Relaxed structures: InGa3Al2N6

Films of InGa3Al2N6 with (10-10) faces were cut to different thicknesses. Each has the bulk's composition, and bare surfaces. Indices refer to the conventional cell of the ordered crystal (P31m). On the hexagonal axes of the simpler crystal in which Al and In aren't told apart, (10-10) is of the type {11-20}. The in-plane lattice was held at the bulk's, and all atoms relaxed.

InGa3Al2N6 (P31m), relaxed in r2SCAN+rVV10:
{"group": "P31m", "cell": {"a": 5.561, "c": 5.184}, "sites": [["Al", "2b", "1/3", "2/3", 0.0038], ["Ga", "3c", 0, 0.3433, 0.5002], ["In", "1a", 0, 0, 0.0063], ["N", "1a", 0, 0, 0.5872], ["N", "2b", "1/3", "2/3", 0.637], ["N", "3c", 0, 0.3689, 0.1248]]}

The (10-10) surface of InGa3Al2N6 (P31m), 4.8 Å film, relaxed in HSE06:
12
Lattice="5.569 0 0 0 5.1827 0 0 0 16.5463" pbc="T T F"
N 1.791 0.699 6.497
N 5.549 3.354 6.694
Ga 1.616 2.493 6.801
Al 0.208 5.115 6.84
In 2.825 0.051 8.273
N 4.835 0.691 8.273
Ga 4.655 2.648 8.273
N 2.77 3.088 8.273
Ga 1.616 2.493 9.745
Al 0.208 5.115 9.706
N 5.549 3.354 9.852
N 1.791 0.699 10.05

The (10-10) surface of InGa3Al2N6 (P31m), 4.8 Å film, relaxed in PBEsol:
12
Lattice="5.5688 0 0 0 5.1984 0 0 0 16.5463" pbc="T T F"
N 1.801 0.702 6.479
N 5.543 3.36 6.684
Ga 1.614 2.498 6.804
Al 0.208 5.132 6.837
In 2.818 0.051 8.273
N 4.831 0.7 8.273
Ga 4.659 2.657 8.273
N 2.775 3.1 8.273
Ga 1.614 2.498 9.742
Al 0.208 5.132 9.709
N 5.543 3.36 9.863
N 1.801 0.702 10.067

The (10-10) surface of InGa3Al2N6 (P31m), 4.8 Å film, relaxed in r2SCAN:
12
Lattice="5.5714 0 0 0 5.1913 0 0 0 16.5463" pbc="T T F"
N 1.791 0.701 6.488
N 5.551 3.36 6.695
Ga 1.617 2.497 6.797
Al 0.205 5.126 6.833
In 2.826 0.051 8.273
N 4.843 0.694 8.273
Ga 4.659 2.65 8.273
N 2.774 3.088 8.273
Ga 1.617 2.497 9.749
Al 0.205 5.126 9.714
N 5.551 3.36 9.852
N 1.791 0.701 10.058

The (10-10) surface of InGa3Al2N6 (P31m), 4.8 Å film, relaxed in r2SCAN+rVV10:
12
Lattice="5.561 0 0 0 5.1839 0 0 0 16.5463" pbc="T T F"
N 1.791 0.699 6.486
N 5.538 3.353 6.693
Ga 1.616 2.495 6.796
Al 0.201 5.12 6.828
In 2.819 0.052 8.273
N 4.835 0.693 8.273
Ga 4.651 2.646 8.273
N 2.768 3.083 8.273
Al 0.201 5.12 9.718
Ga 1.616 2.495 9.75
N 5.538 3.353 9.854
N 1.791 0.699 10.06

The (10-10) surface of InGa3Al2N6 (P31m), 9.6 Å film, relaxed in HSE06:
24
Lattice="5.569 0 0 0 5.1827 0 0 0 21.3691" pbc="T T F"
N 1.779 0.69 6.485
N 0.003 3.345 6.727
Ga 1.628 2.476 6.845
Al 0.209 5.104 6.871
In 2.811 0.035 8.213
Ga 4.669 2.619 8.246
N 4.829 0.672 8.263
N 2.781 3.07 8.275
Al 0.002 0.033 9.899
Ga 1.814 2.607 9.943
N 5.553 3.311 9.888
N 1.768 0.655 10.029
N 4.552 0.655 11.34
Ga 4.598 2.607 11.426
Al 2.786 0.033 11.47
N 2.769 3.311 11.482
N 2.044 0.672 13.106
Ga 1.884 2.619 13.123
N 5.565 3.07 13.094
In 0.027 0.035 13.156
Ga 4.413 2.476 14.525
Al 2.994 5.104 14.498
N 2.788 3.345 14.642
N 4.563 0.69 14.884

The (10-10) surface of InGa3Al2N6 (P31m), 9.6 Å film, relaxed in PBEsol:
24
Lattice="5.5688 0 0 0 5.1984 0 0 0 21.3691" pbc="T T F"
N 1.789 0.693 6.466
N 5.567 3.35 6.72
Ga 1.626 2.479 6.849
Al 0.209 5.121 6.864
In 2.807 0.032 8.21
Ga 4.67 2.626 8.247
N 4.826 0.679 8.262
N 2.783 3.08 8.277
Al 0.001 0.033 9.898
Ga 1.814 2.613 9.942
N 5.553 3.322 9.888
N 1.767 0.663 10.028
N 4.552 0.663 11.341
Ga 4.598 2.613 11.427
Al 2.785 0.033 11.472
N 2.769 3.322 11.481
N 2.042 0.679 13.108
Ga 1.886 2.626 13.122
N 5.567 3.08 13.092
In 0.023 0.032 13.159
Ga 4.411 2.479 14.52
Al 2.994 5.121 14.505
N 2.782 3.35 14.649
N 4.573 0.693 14.903

The (10-10) surface of InGa3Al2N6 (P31m), 9.6 Å film, relaxed in r2SCAN:
24
Lattice="5.5714 0 0 0 5.1913 0 0 0 21.3691" pbc="T T F"
N 1.778 0.694 6.473
N 0.004 3.352 6.729
Ga 1.63 2.48 6.841
Al 0.206 5.116 6.86
In 2.812 0.035 8.209
Ga 4.672 2.621 8.247
N 4.836 0.675 8.261
N 2.783 3.07 8.276
Al 0.001 0.032 9.898
Ga 1.814 2.608 9.945
N 5.556 3.319 9.888
N 1.765 0.657 10.034
N 4.551 0.657 11.336
Ga 4.599 2.608 11.425
Al 2.787 0.032 11.471
N 2.77 3.319 11.481
N 2.051 0.675 13.108
Ga 1.887 2.621 13.122
N 5.569 3.07 13.093
In 0.026 0.035 13.16
Ga 4.416 2.48 14.528
Al 2.991 5.116 14.509
N 2.789 3.352 14.64
N 4.564 0.694 14.896

The (10-10) surface of InGa3Al2N6 (P31m), 9.6 Å film, relaxed in r2SCAN+rVV10:
24
Lattice="5.561 0 0 0 5.1839 0 0 0 21.3691" pbc="T T F"
N 1.779 0.691 6.474
N 0.001 3.345 6.729
Ga 1.629 2.478 6.843
Al 0.202 5.11 6.856
In 2.805 0.035 8.215
Ga 4.664 2.617 8.249
N 4.828 0.674 8.262
N 2.778 3.065 8.281
Al 0.001 0.032 9.897
Ga 1.81 2.604 9.946
N 5.545 3.314 9.888
N 1.762 0.657 10.035
N 4.542 0.657 11.334
Ga 4.591 2.604 11.423
Al 2.781 0.032 11.472
N 2.765 3.314 11.481
N 2.048 0.674 13.107
Ga 1.884 2.617 13.12
N 5.558 3.065 13.088
In 0.025 0.035 13.154
Ga 4.41 2.478 14.526
Al 2.982 5.11 14.513
N 2.782 3.345 14.64
N 4.56 0.691 14.895

The (10-10) surface of InGa3Al2N6 (P31m), 14.5 Å film, relaxed in HSE06:
36
Lattice="5.569 0 0 0 5.1827 0 0 0 26.1919" pbc="T T F"
N 1.783 0.686 6.485
N 0.007 3.341 6.73
Ga 1.632 2.472 6.85
Al 0.212 5.1 6.867
In 2.813 0.03 8.215
N 4.83 0.669 8.258
Ga 4.673 2.616 8.251
N 2.784 3.066 8.282
Al 0.003 0.027 9.888
Ga 1.817 2.601 9.948
N 5.556 3.306 9.892
N 1.767 0.649 10.029
N 4.542 0.655 11.32
Ga 4.607 2.604 11.444
Al 2.78 0.03 11.48
N 2.778 3.308 11.493
In 5.565 0.039 13.096
N 2.046 0.652 13.096
Ga 1.902 2.602 13.096
N 5.562 3.057 13.096
Al 2.78 0.03 14.711
Ga 4.607 2.604 14.748
N 2.778 3.308 14.699
N 4.542 0.655 14.872
N 1.767 0.649 16.163
Ga 1.817 2.601 16.244
Al 0.003 0.027 16.304
N 5.556 3.306 16.3
N 4.83 0.669 17.934
Ga 4.673 2.616 17.941
N 2.784 3.066 17.91
In 2.813 0.03 17.977
Ga 1.632 2.472 19.342
Al 0.212 5.1 19.325
N 0.007 3.341 19.462
N 1.783 0.686 19.707

The (10-10) surface of InGa3Al2N6 (P31m), 14.5 Å film, relaxed in PBEsol:
36
Lattice="5.5688 0 0 0 5.1984 0 0 0 26.1919" pbc="T T F"
N 1.793 0.69 6.464
N 0.003 3.346 6.723
Ga 1.63 2.475 6.854
Al 0.212 5.117 6.858
In 2.809 0.028 8.21
N 4.827 0.675 8.254
Ga 4.675 2.622 8.251
N 2.787 3.076 8.284
Al 0.002 0.027 9.884
Ga 1.817 2.607 9.947
N 5.556 3.317 9.893
N 1.767 0.656 10.025
N 4.542 0.661 11.319
Ga 4.607 2.61 11.444
Al 2.779 0.03 11.479
N 2.778 3.319 11.493
In 5.564 0.035 13.096
N 2.045 0.659 13.096
Ga 1.901 2.608 13.096
N 5.561 3.066 13.096
Al 2.779 0.03 14.713
Ga 4.607 2.61 14.748
N 2.778 3.319 14.699
N 4.542 0.661 14.873
N 1.767 0.656 16.166
Ga 1.817 2.607 16.244
Al 0.002 0.027 16.307
N 5.556 3.317 16.299
N 4.827 0.675 17.938
Ga 4.675 2.622 17.94
N 2.787 3.076 17.908
In 2.809 0.028 17.982
Ga 1.63 2.475 19.338
Al 0.212 5.117 19.334
N 0.003 3.346 19.469
N 1.793 0.69 19.728

The (10-10) surface of InGa3Al2N6 (P31m), 14.5 Å film, relaxed in r2SCAN:
36
Lattice="5.5714 0 0 0 5.1913 0 0 0 26.1919" pbc="T T F"
N 1.782 0.691 6.471
N 0.008 3.348 6.731
Ga 1.634 2.476 6.845
Al 0.209 5.113 6.854
In 2.814 0.031 8.209
N 4.838 0.671 8.253
Ga 4.677 2.618 8.25
N 2.787 3.066 8.283
Al 0.002 0.027 9.885
Ga 1.816 2.602 9.949
N 5.559 3.314 9.892
N 1.765 0.651 10.031
N 4.54 0.657 11.313
Ga 4.608 2.606 11.442
Al 2.78 0.029 11.479
N 2.779 3.315 11.492
In 5.566 0.04 13.096
N 2.053 0.654 13.096
Ga 1.904 2.603 13.096
N 5.564 3.056 13.096
Al 2.78 0.029 14.713
N 2.779 3.315 14.7
Ga 4.608 2.606 14.75
N 4.54 0.657 14.879
N 1.765 0.651 16.161
Ga 1.816 2.602 16.243
Al 0.002 0.027 16.307
N 5.559 3.314 16.3
N 4.838 0.671 17.939
Ga 4.677 2.618 17.942
N 2.787 3.066 17.909
In 2.814 0.031 17.983
Ga 1.634 2.476 19.347
Al 0.209 5.113 19.338
N 0.008 3.348 19.461
N 1.782 0.691 19.721

The (10-10) surface of InGa3Al2N6 (P31m), 14.5 Å film, relaxed in r2SCAN+rVV10:
36
Lattice="5.561 0 0 0 5.1839 0 0 0 26.1919" pbc="T T F"
N 1.783 0.688 6.475
N 0.005 3.342 6.735
Ga 1.633 2.474 6.85
Al 0.205 5.107 6.853
In 2.807 0.032 8.218
N 4.83 0.67 8.258
Ga 4.668 2.614 8.257
N 2.781 3.061 8.291
Al 0.002 0.026 9.888
N 5.548 3.309 9.896
N 1.762 0.651 10.035
Ga 1.813 2.599 9.954
N 4.532 0.656 11.315
Ga 4.599 2.602 11.444
Al 2.775 0.029 11.481
N 2.774 3.311 11.495
In 5.556 0.04 13.096
N 2.049 0.654 13.096
Ga 1.9 2.6 13.096
N 5.553 3.051 13.096
Al 2.775 0.029 14.711
Ga 4.599 2.602 14.748
N 2.774 3.311 14.697
N 4.532 0.656 14.877
N 1.762 0.651 16.157
Ga 1.813 2.599 16.238
Al 0.002 0.026 16.304
N 5.548 3.309 16.296
N 4.83 0.67 17.934
Ga 4.668 2.614 17.935
N 2.781 3.061 17.901
In 2.807 0.032 17.974
Ga 1.633 2.474 19.342
Al 0.205 5.107 19.339
N 0.005 3.342 19.457
N 1.783 0.688 19.717
